Relaxed structures: Te

In pure Te, every Te atom was replaced by S or Se. Each began in the structure of Te, and the atoms and the lattice relaxed within its symmetry.

Te (P3121), relaxed in LDA (VASP):
{"group": "P3_121", "cell": {"a": 4.28, "c": 5.943}, "sites": [["Te", "3a", 0, 0.2878, "2/3"]]}

S (P3121), relaxed in LDA (VASP):
{"group": "P3_121", "cell": {"a": 4.08, "c": 4.421}, "sites": [["S", "3a", 0, 0.208, "2/3"]]}
